Relaxed structures: LaAlSeS

In LaAlSeS, every Al atom was replaced by Ga or In. Each began in the structure of LaAlSeS, and the atoms and the lattice relaxed within its symmetry.

LaAlSeS (Pm), relaxed in WC (GPAW):
{"group": "Pm", "cell": {"a": 4.151, "b": 4.116, "c": 5.701, "beta": 109.45}, "sites": [["Al", "1b", 0.6173, 0.5, 0.5804], ["La", "1a", 0.0116, 0, 0.9979], ["S", "1a", 0.2983, 0, 0.5781], ["Se", "1b", 0.5749, 0.5, 0.142]]}

LaAlSeS (Pm), relaxed in r2SCAN+D3(BJ) (VASP):
{"group": "Pm", "cell": {"a": 4.23, "b": 4.075, "c": 5.764, "beta": 109.44}, "sites": [["Al", "1b", 0.6105, 0.5, 0.577], ["La", "1a", 0.0094, 0, 0.9941], ["S", "1a", 0.305, 0, 0.5781], ["Se", "1b", 0.5772, 0.5, 0.149]]}

LaAlSeS (Pm), relaxed in TM (VASP):
{"group": "Pm", "cell": {"a": 4.194, "b": 4.093, "c": 5.745, "beta": 109.71}, "sites": [["Al", "1b", 0.6121, 0.5, 0.5785], ["La", "1a", 0.0108, 0, 0.9957], ["S", "1a", 0.3005, 0, 0.5769], ["Se", "1b", 0.5786, 0.5, 0.1472]]}

LaAlSeS (Pm), relaxed in LC-ωPBE+SOC (our DFT code):
{"group": "Pm", "cell": {"a": 4.247, "b": 4.035, "c": 5.783, "beta": 109.45}, "sites": [["Al", "1b", 0.6125, 0.5, 0.5766], ["La", "1a", 0.0067, 0, 0.9911], ["S", "1a", 0.306, 0, 0.5778], ["Se", "1b", 0.5768, 0.5, 0.1528]]}

LaGaSeS (Pm), relaxed in PBEsol (our DFT code):
{"group": "Pm", "cell": {"a": 4.098, "b": 4.203, "c": 5.662, "beta": 109.96}, "sites": [["Ga", "1b", 0.6476, 0.5, 0.5874], ["La", "1a", 0.0028, 0, 0.9975], ["S", "1a", 0.2907, 0, 0.5789], ["Se", "1b", 0.561, 0.5, 0.1346]]}

LaGaSeS (Pm), relaxed in r2SCAN (our DFT code):
{"group": "Pm", "cell": {"a": 4.197, "b": 4.218, "c": 5.751, "beta": 109.78}, "sites": [["Ga", "1b", 0.6403, 0.5, 0.5852], ["La", "1a", 0.0022, 0, 0.9941], ["S", "1a", 0.2975, 0, 0.5784], ["Se", "1b", 0.562, 0.5, 0.1406]]}

LaGaSeS (Pm), relaxed in r2SCAN+D3(BJ) (VASP):
{"group": "Pm", "cell": {"a": 4.163, "b": 4.192, "c": 5.722, "beta": 109.9}, "sites": [["Ga", "1b", 0.6404, 0.5, 0.5858], ["La", "1a", 0.0028, 0, 0.9945], ["S", "1a", 0.2946, 0, 0.5773], ["Se", "1b", 0.5643, 0.5, 0.1407]]}

LaGaSeS (Pm), relaxed in TM (VASP):
{"group": "Pm", "cell": {"a": 4.144, "b": 4.194, "c": 5.722, "beta": 110.39}, "sites": [["Ga", "1b", 0.6381, 0.5, 0.5853], ["La", "1a", 0.0052, 0, 0.9961], ["S", "1a", 0.2904, 0, 0.5771], ["Se", "1b", 0.5685, 0.5, 0.1398]]}

LaGaSeS (Pm), relaxed in LC-ωPBE+SOC (our DFT code):
{"group": "Pm", "cell": {"a": 4.189, "b": 4.137, "c": 5.718, "beta": 109.96}, "sites": [["Ga", "1b", 0.638, 0.5, 0.5836], ["La", "1a", 0.0002, 0, 0.9914], ["S", "1a", 0.2992, 0, 0.5776], ["Se", "1b", 0.5647, 0.5, 0.1457]]}

LaInSeS (Pm), relaxed in PBEsol (our DFT code):
{"group": "Pm", "cell": {"a": 4.058, "b": 4.392, "c": 5.838, "beta": 109.64}, "sites": [["In", "1b", 0.6884, 0.5, 0.5892], ["La", "1a", 0.9965, 0, 0.0071], ["S", "1a", 0.2736, 0, 0.5856], ["Se", "1b", 0.5436, 0.5, 0.1164]]}

LaInSeS (Pm), relaxed in r2SCAN (our DFT code):
{"group": "Pm", "cell": {"a": 4.168, "b": 4.398, "c": 5.937, "beta": 109.1}, "sites": [["In", "1b", 0.6691, 0.5, 0.5888], ["La", "1a", 0.0028, 0, 0.0028], ["S", "1a", 0.2789, 0, 0.5823], ["Se", "1b", 0.5513, 0.5, 0.1244]]}

LaInSeS (Pm), relaxed in WC (GPAW):
{"group": "Pm", "cell": {"a": 4.068, "b": 4.39, "c": 5.843, "beta": 109.63}, "sites": [["In", "1b", 0.6862, 0.5, 0.5894], ["La", "1a", 0.9975, 0, 0.007], ["S", "1a", 0.2735, 0, 0.5846], ["Se", "1b", 0.5448, 0.5, 0.1173]]}

LaInSeS (Pm), relaxed in r2SCAN+D3(BJ) (VASP):
{"group": "Pm", "cell": {"a": 4.134, "b": 4.374, "c": 5.903, "beta": 109.32}, "sites": [["In", "1b", 0.6726, 0.5, 0.5894], ["La", "1a", 0.0024, 0, 0.0044], ["S", "1a", 0.2753, 0, 0.5807], ["Se", "1b", 0.5517, 0.5, 0.1238]]}

LaInSeS (Pm), relaxed in TM (VASP):
{"group": "Pm", "cell": {"a": 4.09, "b": 4.396, "c": 5.885, "beta": 109.75}, "sites": [["In", "1b", 0.6813, 0.5, 0.5898], ["La", "1a", 0.9991, 0, 0.0061], ["S", "1a", 0.2724, 0, 0.5818], ["Se", "1b", 0.5493, 0.5, 0.1205]]}

LaInSeS (Pm), relaxed in LC-ωPBE+SOC (our DFT code):
{"group": "Pm", "cell": {"a": 4.186, "b": 4.293, "c": 5.908, "beta": 109.32}, "sites": [["In", "1b", 0.6552, 0.5, 0.5866], ["La", "1a", 0.0047, 0, 0.9993], ["S", "1a", 0.2834, 0, 0.5806], ["Se", "1b", 0.5588, 0.5, 0.1319]]}

LaInSeS (Pm), held on the lattice of LaAlSeS, relaxed in HSE06 (our DFT code):
{"group": "Pm", "cell": {"a": 4.229, "b": 4.097, "c": 5.773, "beta": 109.19}, "sites": [["In", "1b", 0.6608, 0.5, 0.5887], ["La", "1a", 0.0167, 0, 0.0125], ["S", "1a", 0.263, 0, 0.5744], ["Se", "1b", 0.5616, 0.5, 0.1227]]}

LaInSeS (Pm), held on the lattice of LaAlSeS, relaxed in PBEsol (our DFT code):
{"group": "Pm", "cell": {"a": 4.144, "b": 4.112, "c": 5.689, "beta": 109.45}, "sites": [["In", "1b", 0.6788, 0.5, 0.5885], ["La", "1a", 0.0091, 0, 0.0159], ["S", "1a", 0.2638, 0, 0.5796], ["Se", "1b", 0.5504, 0.5, 0.1142]]}

LaInSeS (Pm), held on the lattice of LaAlSeS, relaxed in r2SCAN (our DFT code):
{"group": "Pm", "cell": {"a": 4.264, "b": 4.101, "c": 5.798, "beta": 109.33}, "sites": [["In", "1b", 0.659, 0.5, 0.5894], ["La", "1a", 0.0186, 0, 0.0133], ["S", "1a", 0.2616, 0, 0.5722], ["Se", "1b", 0.563, 0.5, 0.1234]]}

LaInSeS (Pm), held on the lattice of LaAlSeS, relaxed in r2SCAN+D3(BJ) (VASP):
{"group": "Pm", "cell": {"a": 4.228, "b": 4.074, "c": 5.763, "beta": 109.45}, "sites": [["In", "1b", 0.6623, 0.5, 0.5894], ["La", "1a", 0.0174, 0, 0.0137], ["S", "1a", 0.2598, 0, 0.5726], ["Se", "1b", 0.5626, 0.5, 0.1227]]}

LaInSeS (Pm), held on the lattice of LaAlSeS, relaxed in TM (VASP):
{"group": "Pm", "cell": {"a": 4.194, "b": 4.093, "c": 5.744, "beta": 109.71}, "sites": [["In", "1b", 0.67, 0.5, 0.5885], ["La", "1a", 0.0131, 0, 0.0148], ["S", "1a", 0.261, 0, 0.5764], ["Se", "1b", 0.558, 0.5, 0.1186]]}

LaInSeS (Pm), held on the lattice of LaAlSeS, relaxed in LC-ωPBE+SOC (our DFT code):
{"group": "Pm", "cell": {"a": 4.247, "b": 4.035, "c": 5.783, "beta": 109.46}, "sites": [["In", "1b", 0.6476, 0.5, 0.5871], ["La", "1a", 0.0183, 0, 0.0082], ["S", "1a", 0.2666, 0, 0.5723], ["Se", "1b", 0.5696, 0.5, 0.1307]]}
